Relaxed structures: SiS2

In SiS2, one S atom in 32 was replaced by Br or Bi. All runs used one cell of 48 atoms, in which the atoms and the lattice relaxed.

Br substituting for S in SiS2 (Ibam), 1 in 32, spin-polarized, relaxed in HSE06+D3 (VASP):
48
Lattice="0.0158 10.1645 -5.5586 0.0158 10.1645 5.5586 11.1057 0.0172 -5.5586" pbc="T T T"
Si 11.068 10.14 -9.825
S 9.976 9.071 -8.338
Si 8.345 5.091 -6.948
Si 11.068 10.14 -6.851
Si 5.567 10.161 -6.948
Si 8.349 15.242 -6.947
S 7.188 3.956 -5.569
S 6.716 9.034 -5.557
S 4.414 11.288 -5.561
S 9.503 16.377 -5.568
S 9.488 6.212 -5.549
S 9.936 11.31 -5.488
S 7.204 14.121 -5.549
Si 2.795 5.115 -4.168
Si 8.333 5.077 -4.17
Si 5.564 10.163 -4.17
Si 8.361 15.256 -4.169
Si 11.094 10.156 -4.137
S 6.683 1.142 -2.779
S 9.461 3.928 -2.779
S 3.937 3.979 -2.779
S 1.646 6.244 -2.779
S 7.199 6.219 -2.779
S 4.435 9.014 -2.779
S 9.934 9.013 -2.779
S 6.69 11.312 -2.779
Br 1.392 11.525 -2.779
S 9.495 14.112 -2.779
S 3.974 14.161 -2.779
S 1.658 16.399 -2.779
S 7.239 16.412 -2.779
S 4.451 19.18 -2.779
Si 2.795 5.115 -1.39
Si 5.564 10.163 -1.389
Si 11.094 10.156 -1.421
Si 2.814 15.28 -1.388
S 9.936 11.31 -0.071
S 1.139 19.137 -0.063
S 1.667 3.968 -0.001
S 3.931 6.26 -0.002
S 6.716 9.034 -0.002
S 4.414 11.288 0.002
S 1.683 14.133 0.001
S 3.947 16.424 0.002
S 1.123 8.972 0.063
Si 2.799 5.115 1.388
Si 5.567 10.161 1.39
S 1.151 11.277 2.779

Br substituting for S in SiS2 (Ibam), 1 in 32, spin-polarized, relaxed in rVV10 (our DFT code):
48
Lattice="0.0166 9.5967 -5.6212 0.0166 9.5967 5.6212 10.9281 0.0174 -5.6212" pbc="T T T"
Si 10.874 9.575 -9.938
S 9.736 8.511 -8.432
Si 5.478 9.589 -7.026
Si 8.215 14.373 -7.025
Si 10.874 9.575 -6.926
S 7.008 3.667 -5.636
S 9.395 5.912 -5.607
S 6.675 8.465 -5.624
S 4.284 10.708 -5.619
S 7.025 13.264 -5.606
S 9.412 15.509 -5.636
S 9.729 10.769 -5.543
Si 2.745 4.84 -4.214
Si 8.198 4.776 -4.217
Si 5.48 9.585 -4.217
Si 10.925 9.601 -4.184
Si 8.229 14.398 -4.216
S 6.615 1.154 -2.811
S 9.352 3.612 -2.811
S 3.922 3.701 -2.811
S 7.041 5.932 -2.811
S 1.551 5.966 -2.811
S 4.327 8.42 -2.811
S 9.729 8.459 -2.811
S 6.633 10.746 -2.811
Br 1.453 10.943 -2.811
S 9.386 13.239 -2.811
S 3.991 13.342 -2.811
S 1.572 15.551 -2.811
S 7.095 15.58 -2.811
S 4.334 18.029 -2.811
Si 2.745 4.84 -1.407
Si 5.48 9.585 -1.404
Si 10.925 9.601 -1.437
Si 2.777 14.443 -1.402
Si 8.229 14.398 -1.405
S 9.729 10.769 -0.079
S 1.162 17.992 -0.06
S 1.602 3.679 0.004
S 3.913 6.002 -0.01
S 6.675 8.465 0.003
S 4.284 10.708 -0.002
S 1.619 13.275 -0.004
S 3.929 15.598 0.01
S 1.146 8.395 0.06
Si 2.76 4.846 1.402
Si 5.478 9.589 1.405
S 1.202 10.718 2.811

Br substituting for S in SiS2 (Ibam), 1 in 32, spin-polarized, relaxed in r2SCAN+D3(BJ) (our DFT code):
48
Lattice="0.0174 9.6635 -5.5455 0.0174 9.6635 5.5455 10.9736 0.0183 -5.5455" pbc="T T T"
Si 10.921 9.643 -9.807
S 9.804 8.592 -8.318
Si 5.504 9.658 -6.932
Si 8.251 14.479 -6.931
Si 10.921 9.643 -6.829
S 7.062 3.709 -5.558
S 9.429 15.607 -5.558
S 9.411 5.944 -5.533
S 6.682 8.54 -5.548
S 4.328 10.772 -5.544
S 9.79 10.822 -5.466
S 7.079 13.373 -5.533
Si 8.233 4.815 -4.16
Si 2.76 4.876 -4.158
Si 5.506 9.655 -4.16
Si 8.263 14.5 -4.159
Si 10.967 9.662 -4.126
S 6.627 1.145 -2.773
S 3.921 3.745 -2.773
S 9.375 3.664 -2.773
S 1.586 5.997 -2.773
S 7.087 5.958 -2.773
S 4.366 8.503 -2.773
S 9.789 8.523 -2.773
S 6.648 10.804 -2.773
Br 1.427 10.991 -2.773
S 3.977 13.437 -2.773
S 9.41 13.355 -2.773
S 1.602 15.642 -2.773
S 7.135 15.663 -2.773
S 4.374 18.176 -2.773
Si 2.76 4.876 -1.388
Si 5.506 9.655 -1.385
Si 10.967 9.662 -1.419
Si 2.787 14.538 -1.384
Si 8.263 14.5 -1.386
S 9.79 10.822 -0.079
S 1.152 18.139 -0.057
S 1.624 3.725 -0.001
S 3.913 6.021 -0.005
S 6.682 8.54 0.003
S 4.328 10.772 -0.002
S 1.641 13.389 0.001
S 3.93 15.684 0.005
S 1.134 8.475 0.057
Si 2.769 4.874 1.384
Si 5.504 9.658 1.386
S 1.182 10.771 2.773

Br substituting for S in SiS2 (Ibam), 1 in 32, spin-polarized, relaxed in LDA (CP2K) (doubtful: it relaxed to a cell whose proportions differ from the given one's by over 8%):
48
Lattice="0.0159 9.2338 -5.5069 0.0159 9.2338 5.5069 10.6918 0.0164 -5.5069" pbc="T T T"
Si 10.625 9.197 -9.739
S 9.501 8.16 -8.26
Si 5.361 9.23 -6.883
Si 8.038 13.829 -6.882
Si 10.625 9.197 -6.781
S 6.843 3.5 -5.52
S 9.207 5.715 -5.494
S 6.551 8.126 -5.511
S 4.174 10.329 -5.504
S 6.859 12.734 -5.493
S 9.223 14.949 -5.52
S 9.506 10.384 -5.434
Si 8.022 4.595 -4.132
Si 2.687 4.662 -4.128
Si 5.363 9.225 -4.131
Si 10.698 9.238 -4.1
Si 8.05 13.853 -4.131
S 6.493 1.136 -2.753
S 3.853 3.54 -2.753
S 9.174 3.457 -2.753
S 6.869 5.728 -2.753
S 1.502 5.769 -2.753
S 4.213 8.084 -2.753
S 9.511 8.116 -2.753
S 6.515 10.361 -2.753
Br 1.397 10.517 -2.753
S 9.204 12.718 -2.753
S 3.909 12.803 -2.753
S 1.522 14.992 -2.753
S 6.917 15.01 -2.753
S 4.222 17.33 -2.753
Si 2.687 4.662 -1.379
Si 5.363 9.225 -1.376
Si 10.698 9.238 -1.407
Si 2.715 13.898 -1.374
Si 8.05 13.853 -1.376
S 9.506 10.384 -0.073
S 1.543 3.524 0.003
S 3.851 5.797 -0.008
S 1.145 8.055 0.048
S 6.551 8.126 0.004
S 4.174 10.329 -0.003
S 1.559 12.758 -0.003
S 3.866 15.031 0.008
S 1.161 17.289 -0.048
Si 2.699 4.664 1.374
Si 5.361 9.23 1.376
S 1.202 10.334 2.753

Bi substituting for S in SiS2 (Ibam), 1 in 32, spin-polarized, relaxed in HSE06+D3 (VASP):
48
Lattice="0.094 10.2692 -5.5593 0.094 10.2692 5.5593 11.1116 0.1053 -5.5593" pbc="T T T"
S 10.104 9.3 -8.339
Si 5.635 10.291 -6.953
Si 8.462 15.429 -6.945
S 7.211 4.064 -5.581
S 6.774 9.16 -5.555
S 4.492 11.434 -5.565
S 9.639 16.554 -5.579
S 9.545 6.285 -5.539
S 9.979 11.453 -5.513
S 7.305 14.333 -5.537
Si 2.843 5.217 -4.166
Si 8.368 5.16 -4.174
Si 0.123 10.282 -4.23
Si 5.636 10.304 -4.174
Si 8.491 15.455 -4.168
Si 11.082 10.274 -4.147
S 6.678 1.163 -2.78
S 9.473 3.987 -2.78
S 3.979 4.072 -2.78
S 1.654 6.305 -2.78
S 7.244 6.308 -2.78
S 4.492 9.164 -2.78
S 9.907 9.155 -2.78
S 6.753 11.456 -2.78
Bi 1.734 11.776 -2.78
S 9.601 14.287 -2.78
S 4.224 14.527 -2.78
S 1.805 16.649 -2.78
S 7.406 16.645 -2.78
S 4.588 19.422 -2.78
Si 2.843 5.217 -1.393
Si 5.636 10.304 -1.385
Si 11.082 10.274 -1.412
Si 8.491 15.455 -1.391
Si 2.99 15.563 -1.387
Si 0.123 10.282 -1.329
S 3.979 6.419 -0.051
S 1.198 19.258 -0.072
S 1.764 4.082 0.048
S 6.774 9.16 -0.004
S 4.492 11.434 0.006
S 9.979 11.453 -0.047
S 1.858 14.351 -0.048
S 1.104 8.989 0.072
S 4.073 16.688 0.051
Si 2.896 5.294 1.387
Si 5.635 10.291 1.393
S 1.141 11.294 2.78

Bi substituting for S in SiS2 (Ibam), 1 in 32, spin-polarized, relaxed in rVV10 (our DFT code):
48
Lattice="0.0903 9.7234 -5.6229 0.0903 9.7234 5.6229 10.9067 0.0974 -5.6229" pbc="T T T"
S 9.827 8.765 -8.434
Si 5.542 9.733 -7.034
Si 8.284 14.57 -7.022
S 6.998 3.769 -5.661
S 9.504 15.706 -5.657
S 9.414 5.983 -5.588
S 6.736 8.621 -5.617
S 4.34 10.859 -5.631
S 9.775 10.954 -5.574
S 7.089 13.492 -5.585
S 3.956 6.165 -5.543
Si 0.116 9.742 -4.271
Si 8.194 4.847 -4.224
Si 2.77 4.94 -4.212
Si 5.542 9.749 -4.225
Si 10.876 9.737 -4.195
Si 8.332 14.616 -4.216
S 6.597 1.181 -2.811
S 9.326 3.66 -2.811
S 3.915 3.764 -2.811
S 1.548 6.035 -2.811
S 7.04 6 -2.811
S 4.385 8.578 -2.811
S 9.647 8.635 -2.811
S 6.656 10.935 -2.811
Bi 1.833 11.181 -2.811
S 9.46 13.429 -2.811
S 4.239 13.79 -2.811
S 7.254 15.847 -2.811
S 1.709 15.86 -2.811
S 4.477 18.294 -2.811
Si 2.77 4.94 -1.411
Si 0.116 9.742 -1.352
Si 5.542 9.749 -1.398
Si 10.876 9.737 -1.428
Si 8.332 14.616 -1.407
Si 2.94 14.786 -1.4
S 3.956 6.165 -0.08
S 1.77 13.538 -0.075
S 1.188 18.143 -0.078
S 6.736 8.621 -0.006
S 4.34 10.859 0.008
S 9.775 10.954 -0.049
S 1.679 3.815 0.075
S 1.098 8.42 0.078
Si 2.85 5.062 1.4
Si 5.542 9.733 1.411
S 1.198 10.744 2.811

Bi substituting for S in SiS2 (Ibam), 1 in 32, spin-polarized, relaxed in r2SCAN+D3(BJ) (our DFT code):
48
Lattice="0.0947 9.7881 -5.5458 0.0947 9.7881 5.5458 10.9672 0.1024 -5.5458" pbc="T T T"
S 9.896 8.84 -8.319
Si 5.575 9.799 -6.936
Si 8.339 14.678 -6.926
S 7.06 3.815 -5.576
S 4.389 10.915 -5.552
S 9.543 15.797 -5.573
S 9.448 6.009 -5.519
S 6.757 8.697 -5.542
S 9.845 11.005 -5.493
S 7.155 13.603 -5.516
Si 8.245 4.89 -4.165
Si 2.805 4.996 -4.155
Si 0.107 9.802 -4.215
Si 5.576 9.813 -4.165
Si 8.377 14.714 -4.158
Si 10.942 9.799 -4.137
S 6.609 1.175 -2.773
S 9.361 3.712 -2.773
S 3.946 3.84 -2.773
S 7.111 6.04 -2.773
S 1.598 6.082 -2.773
S 4.439 8.651 -2.773
S 9.731 8.702 -2.773
S 6.682 10.988 -2.773
Bi 1.782 11.236 -2.773
S 9.495 13.54 -2.773
S 4.232 13.868 -2.773
S 1.745 15.94 -2.773
S 7.301 15.925 -2.773
S 4.532 18.432 -2.773
Si 2.805 4.996 -1.391
Si 5.576 9.813 -1.38
Si 10.942 9.799 -1.408
Si 8.377 14.714 -1.388
Si 2.962 14.874 -1.382
Si 0.107 9.802 -1.331
S 3.966 6.199 -0.061
S 9.845 11.005 -0.052
S 1.813 13.654 -0.054
S 1.185 18.283 -0.067
S 6.757 8.697 -0.004
S 4.389 10.915 0.007
S 1.719 3.866 0.054
S 1.09 8.495 0.067
S 4.06 15.987 0.061
Si 2.868 5.086 1.382
Si 5.575 9.799 1.39
S 1.188 10.792 2.773

Bi substituting for S in SiS2 (Ibam), 1 in 32, spin-polarized, relaxed in LDA (CP2K) (doubtful: it relaxed to a cell whose proportions differ from the given one's by over 8%):
48
Lattice="0.0993 9.3926 -5.5123 0.0993 9.3926 5.5123 10.6432 0.1064 -5.5123" pbc="T T T"
S 9.572 8.481 -8.268
Si 5.417 9.4 -6.895
Si 8.098 14.066 -6.883
S 9.46 1.245 -5.556
S 6.808 3.621 -5.552
S 9.213 5.788 -5.476
S 6.606 8.322 -5.498
S 4.214 10.506 -5.528
S 9.559 10.637 -5.469
S 6.908 13.014 -5.472
S 9.312 15.18 -5.549
S 3.889 5.99 -5.43
Si 0.128 9.414 -4.184
Si 7.999 4.673 -4.142
Si 2.71 4.786 -4.13
Si 5.407 9.427 -4.143
Si 10.632 9.425 -4.112
Si 8.149 14.112 -4.133
S 6.454 1.159 -2.756
S 9.115 3.5 -2.756
S 3.845 3.63 -2.756
S 6.862 5.814 -2.756
S 1.497 5.861 -2.756
S 4.257 8.277 -2.756
S 9.4 8.356 -2.756
S 6.509 10.595 -2.756
Bi 1.817 10.79 -2.756
S 9.261 12.936 -2.756
S 4.186 13.338 -2.756
S 1.659 15.349 -2.756
S 7.089 15.332 -2.756
S 4.377 17.644 -2.756
Si 2.71 4.786 -1.382
Si 5.407 9.427 -1.369
Si 10.632 9.425 -1.4
Si 8.149 14.112 -1.379
Si 2.89 14.301 -1.374
Si 0.128 9.414 -1.328
S 3.889 5.99 -0.082
S 1.729 13.074 -0.077
S 1.193 17.501 -0.07
S 6.606 8.322 -0.014
S 4.214 10.506 0.016
S 1.629 3.681 0.077
S 1.094 8.108 0.07
Si 2.79 4.909 1.374
Si 5.417 9.4 1.382
S 1.219 10.386 2.756
